NaVO2 (P2/c)

NaVO2 was built from NaMnO2 (Pmmn) by replacing Mn by V.

How was it computed?
The geometry is from PBEsol (VASP, 520 eV cutoff) under symmetry constraints. Values from the machine-learned potential SevenNet-0 follow a separate relaxation.

Computing times, on virtual CPUs of a shared Intel Xeon server
Method | k-points | One run
PBEsol (VASP) | 6×6×5 | not given
r2SCAN (VASP) | 6×6×5 | not given
HSE06 (VASP) | 4×4×3 | not given
SevenNet-0 | n/a | under 1 s on 1 CPU
PBEsol+DMFT (w2dynamics) | 12×8×6 | 6 min on 8 CPUs
One run is the wall time to compute the 16-atom cell from scratch, at fixed geometry with those k-points, plus any analysis of its bands, orbitals and charges, which differs between methods. DMFT's k-points and times are for primitive cells, which can have fewer atoms, and one run covers its bands and all the iterations of its loop.

To within 0.02 Å, the relaxed crystal has the higher symmetry Pmmn. In a test of crystals so near a higher symmetry, about one in twenty had stopped over 1 meV per atom short of its minimum. PBEsol often misses the gap of magnetic compounds like this one. The density of states is a broadened average over interpolated bands, and can be 20% or more from the value at the Fermi level itself. Bulk NaVO2 was computed with one antiparallel order, which can lower its symmetry. At its relaxed geometry under PBEsol, the parallel order ends about 70 meV per magnetic atom higher, and no other order was tried.

Where are the atoms?
The crystal is monoclinic (P2/c). Its 16-atom cell in extended XYZ format, in Å:
16
Lattice="-5.0639 0 -0.3856 2.0935 0 -4.6298 0 -6.5492 0" pbc="T T T"
O -3.275 -5.314 -1.447
O -2.228 -1.235 -3.762
O -3.275 -2.563 -1.447
O -2.228 -3.986 -3.762
O 0.304 -5.314 -3.569
O -0.743 -1.235 -1.254
O 0.304 -2.563 -3.569
O -0.743 -3.986 -1.254
Na 0 -5.889 0
Na -2.532 -0.661 -0.193
Na -1.485 -5.889 -2.508
Na 1.047 -0.661 -2.315
V 0 -2.559 0
V -2.532 -3.991 -0.193
V -1.485 -2.559 -2.508
V 1.047 -3.991 -2.315

What does the calculation predict?
Formation energy (eV/atom): PBEsol gives −2.067
Volume per atom (Å³): PBEsol gives 9.93, SevenNet-0 gives 11.10
Bulk modulus (GPa): SevenNet-0 gives 100
Density of states within 0.4 eV of E_F (states/eV per atom): PBEsol gives 0.57

It has no band gap in PBEsol, and the states at the Fermi level are mainly V d. Dynamical mean-field theory (PBEsol+DMFT in w2dynamics; U = 5.8 eV and J = 0.64 eV on V d; a static U of 8 eV on O p) describes the paramagnet at 600 K. Such results depend on U and J, and some true Mott insulators stay metals. The paramagnet is a metal whose quasiparticles are damped, so its mass enhancement is rough. It has a mass enhancement of 3.5 and unscreened d moments of up to 1.4 μB.

What has been measured?
A sample of this composition has been made, with a cell that fits C2/m (quoted by Jia et al., 2009).

What is known of its stability?
At 0 K, SevenNet-0 finds no imaginary vibration in a supercell of 64 atoms.